Relaxed structures: Al7As3Sb4

One point defect at a time was put into Al7As3Sb4: Sb-on-As antisite (site 2 of 3); Sb-on-As antisite (site 3 of 3); Sb vacancy (site 3 of 4). The perfect cell has 42 atoms. Its lattice was held, and the atoms relaxed.

A neutral Sb-on-As antisite (site 2 of 3) in Al7As3Sb4 (R3m), 42-atom cell, relaxed in r2SCAN:
42
Lattice="0 7.3077 0 6.3286 3.6538 0 -2.1095 -1.2179 -24.1319" pbc="T T T"
Sb 0 2.438 -21.644
Sb 4.218 2.435 -21.627
Sb 2.111 6.089 -21.644
Al 0.003 0.002 -20.687
Al 2.107 3.656 -20.679
Al 4.219 7.304 -20.679
Sb 0.001 0.001 -18.036
Sb 2.108 3.654 -18.025
Sb 4.219 7.306 -18.025
Al 2.107 1.216 -17.071
Al -0.001 4.876 -17.071
Al 4.222 4.869 -17.071
Sb 2.1 1.212 -14.42
Sb 0 4.884 -14.42
Sb 4.229 4.866 -14.42
Al 4.205 2.428 -13.457
Al 0 2.452 -13.458
Al 2.124 6.081 -13.458
As 4.203 2.427 -10.999
As 0 2.454 -11
As 2.125 6.08 -11
Al 0 0 -10.358
Al 2.109 3.654 -10.234
Al 4.219 7.307 -10.234
As 2.109 3.654 -7.756
As 4.219 7.308 -7.756
Sb 0 0 -7.74
Al 2.219 1.281 -6.958
Al 0 4.746 -6.958
Al 4.11 4.935 -6.958
As 2.128 1.228 -4.499
As 0 4.851 -4.498
As 4.201 4.882 -4.498
Al 0 2.43 -3.772
Al 4.224 2.439 -3.772
Al 2.105 6.093 -3.772
Sb 0.001 2.427 -1.116
Sb 4.226 2.44 -1.116
Sb 2.102 6.095 -1.116
Al 2.11 3.655 -0.167
Al 4.22 7.307 -0.167
Al -0.001 0 -0.143

A neutral Sb-on-As antisite (site 2 of 3) in Al7As3Sb4 (R3m), 42-atom cell, relaxed in PBEsol:
42
Lattice="0 7.2922 0 6.3152 3.6461 0 -2.1051 -1.2154 -24.068" pbc="T T T"
Sb 0 2.433 -21.591
Sb 4.209 2.43 -21.569
Sb 2.107 6.076 -21.591
Al 0.004 0.003 -20.634
Al 2.101 3.649 -20.623
Al 4.21 7.288 -20.623
Sb 0.002 0.001 -17.991
Sb 2.104 3.647 -17.977
Sb 4.21 7.29 -17.977
Al 2.102 1.214 -17.025
Al -0.001 4.867 -17.025
Al 4.214 4.858 -17.025
Sb 2.094 1.209 -14.381
Sb 0 4.875 -14.381
Sb 4.222 4.854 -14.381
Al 0 2.449 -13.421
Al 4.195 2.422 -13.419
Al 2.121 6.068 -13.421
As 0 2.449 -10.965
As 4.194 2.421 -10.964
As 2.121 6.067 -10.965
Al 0 0 -10.332
Al 2.105 3.646 -10.208
Al 4.21 7.292 -10.208
Sb 0 0 -7.715
As 2.105 3.646 -7.735
As 4.21 7.292 -7.735
Al 2.214 1.279 -6.941
Al 0 4.735 -6.94
Al 4.1 4.925 -6.94
As 2.123 1.225 -4.484
As 0 4.841 -4.483
As 4.193 4.871 -4.483
Al 0 2.424 -3.765
Al 4.216 2.434 -3.765
Al 2.099 6.08 -3.765
Sb 0.001 2.42 -1.116
Sb 4.218 2.435 -1.116
Sb 2.097 6.082 -1.116
Al 2.105 3.647 -0.169
Al 4.211 7.292 -0.169
Al -0.001 -0.001 -0.141

A neutral Sb-on-As antisite (site 3 of 3) in Al7As3Sb4 (R3m), 42-atom cell, relaxed in r2SCAN:
42
Lattice="0 7.3077 0 6.3286 3.6538 0 -2.1095 -1.2179 -24.1319" pbc="T T T"
Sb 0 2.435 -21.653
Sb 4.218 2.436 -21.653
Sb 2.11 6.09 -21.666
Al 2.109 3.659 -20.7
Al 0.004 7.305 -20.7
Al 4.216 7.306 -20.7
Sb 2.109 3.667 -18.047
Sb 0.011 7.301 -18.047
Sb 4.208 7.301 -18.047
Al 2.109 1.236 -17.09
Al -0.016 4.863 -17.089
Al 4.235 4.863 -17.09
Sb 2.11 1.251 -14.437
Sb -0.029 4.855 -14.437
Sb 4.248 4.855 -14.437
Al 2.11 6.09 -13.592
Al 0 2.436 -13.422
Al 4.219 2.436 -13.422
Sb 2.109 6.09 -10.969
As 0 2.436 -10.95
As 4.219 2.436 -10.95
Al -0.104 0.06 -10.162
Al 2.109 3.534 -10.162
Al 4.323 7.367 -10.163
As -0.015 0.009 -7.704
As 2.109 3.636 -7.704
As 4.234 7.316 -7.704
Al 0.003 4.873 -6.974
Al 4.216 4.874 -6.974
Al 2.11 8.522 -6.974
As 0.005 4.875 -4.516
As 4.214 4.876 -4.516
As 2.11 8.519 -4.516
Al 0.001 2.435 -3.795
Al 4.219 2.437 -3.795
Al 2.109 6.089 -3.781
Sb 0.002 2.435 -1.138
Sb 4.219 2.438 -1.138
Sb 2.108 6.089 -1.128
Al -0.002 0.001 -0.174
Al 2.11 3.652 -0.174
Al 4.221 7.309 -0.184

A neutral Sb-on-As antisite (site 3 of 3) in Al7As3Sb4 (R3m), 42-atom cell, relaxed in PBEsol:
42
Lattice="0 7.2922 0 6.3152 3.6461 0 -2.1051 -1.2154 -24.068" pbc="T T T"
Sb 0 2.43 -21.596
Sb 4.209 2.431 -21.596
Sb 2.106 6.078 -21.613
Al 2.105 3.652 -20.645
Al 0.005 7.289 -20.645
Al 4.206 7.29 -20.645
Sb 2.105 3.661 -18.001
Sb 0.013 7.284 -18.001
Sb 4.198 7.285 -18.001
Al 2.105 1.236 -17.044
Al -0.017 4.851 -17.042
Al 4.228 4.852 -17.044
Sb 2.105 1.251 -14.399
Sb -0.03 4.844 -14.398
Sb 4.241 4.844 -14.399
Al 2.106 6.077 -13.558
Al 0 2.431 -13.384
Al 4.21 2.431 -13.384
As 0 2.431 -10.916
As 4.21 2.431 -10.916
Sb 2.105 6.077 -10.938
Al -0.103 0.059 -10.135
Al 2.105 3.527 -10.135
Al 4.313 7.351 -10.136
As -0.014 0.008 -7.678
As 2.105 3.63 -7.678
As 4.224 7.3 -7.679
Al 0.003 4.863 -6.958
Al 4.206 4.864 -6.958
Al 2.105 8.503 -6.958
As 0.005 4.864 -4.501
As 4.204 4.866 -4.501
As 2.106 8.5 -4.501
Al 0.001 2.43 -3.789
Al 4.21 2.432 -3.789
Al 2.104 6.076 -3.772
Sb 0.002 2.429 -1.139
Sb 4.21 2.433 -1.139
Sb 2.103 6.075 -1.126
Al -0.002 0.001 -0.174
Al 2.105 3.643 -0.174
Al 4.212 7.293 -0.187

A neutral Sb vacancy (site 3 of 4) in Al7As3Sb4 (R3m), 42-atom cell, relaxed in r2SCAN:
41
Lattice="0 7.3077 0 6.3286 3.6538 0 -2.1095 -1.2179 -24.1319" pbc="T T T"
Al -0.005 2.279 -24.091
Sb 2.052 5.916 -21.566
Sb 4.266 9.569 -21.569
Sb -0.005 2.122 -21.341
Al 2.145 3.473 -20.613
Al 4.174 7.127 -20.614
Al -0.006 6.945 -20.225
Sb 2.274 3.798 -17.985
Sb 4.049 7.45 -17.985
Al -0.004 5.343 -17.548
Al 1.629 1.312 -17.118
Al 4.699 4.963 -17.121
Sb -0.002 5.053 -14.726
Sb 2.079 1.348 -14.468
Sb 4.247 5.002 -14.471
Al 4.259 2.546 -13.552
Al 2.066 6.198 -13.553
Al -0.002 2.631 -13.53
As 4.219 2.493 -11.056
As 2.106 6.146 -11.057
As -0.002 2.539 -11.039
Al -0.001 0.066 -10.301
Al 2.112 3.717 -10.271
Al 4.212 7.371 -10.275
As -0.003 0.026 -7.803
As 2.112 3.67 -7.779
As 4.211 7.327 -7.785
Al 2.105 1.226 -7.01
Al -0.005 4.887 -7.029
Al 4.219 4.885 -7.019
As -0.01 4.846 -4.536
As 4.223 4.844 -4.529
As 2.105 8.487 -4.513
Al 0.002 2.408 -3.755
Al 2.105 6.03 -3.753
Al 4.21 9.714 -3.756
Sb -0.001 2.358 -1.057
Sb 2.105 5.931 -1.053
Sb 4.21 9.664 -1.057
Al 0.026 7.216 -0.109
Al 4.183 7.216 -0.107

A neutral Sb vacancy (site 3 of 4) in Al7As3Sb4 (R3m), 42-atom cell, relaxed in PBEsol:
41
Lattice="0 7.2922 0 6.3152 3.6461 0 -2.1051 -1.2154 -24.068" pbc="T T T"
Al -0.004 2.233 -23.953
Sb 2.008 5.866 -21.523
Sb 4.299 9.513 -21.525
Sb -0.004 2.032 -21.215
Al 2.167 3.424 -20.515
Al 4.141 7.07 -20.516
Al -0.004 6.83 -19.999
Sb 2.36 3.82 -17.897
Sb 3.949 7.466 -17.899
Al -0.003 5.307 -17.653
Al -1.454 1.374 -17.117
Al 1.451 1.374 -17.115
Sb -0.003 5.087 -14.771
Sb 2.073 1.392 -14.474
Sb 4.238 5.038 -14.476
Al 4.26 2.587 -13.523
Al -0.002 2.692 -13.496
Al 2.051 6.231 -13.524
As 4.211 2.507 -11.031
As -0.002 2.558 -11.01
As 2.099 6.151 -11.031
Al -0.002 0.087 -10.284
Al 4.2 7.374 -10.255
Al 2.109 3.726 -10.249
As -0.002 0.031 -7.786
As 2.109 3.669 -7.756
As 4.198 7.317 -7.766
Al 2.099 1.227 -6.992
Al -0.007 4.881 -7.015
Al 4.213 4.879 -7.002
As -0.013 4.829 -4.522
As 4.218 4.827 -4.513
As 2.099 8.456 -4.496
Al 0.006 2.396 -3.748
Al 2.101 6.001 -3.746
Al 4.197 9.686 -3.749
Sb 0.014 2.329 -1.054
Sb 2.101 5.862 -1.052
Sb 4.188 9.619 -1.055
Al 0.028 7.166 -0.105
Al 4.173 7.166 -0.104
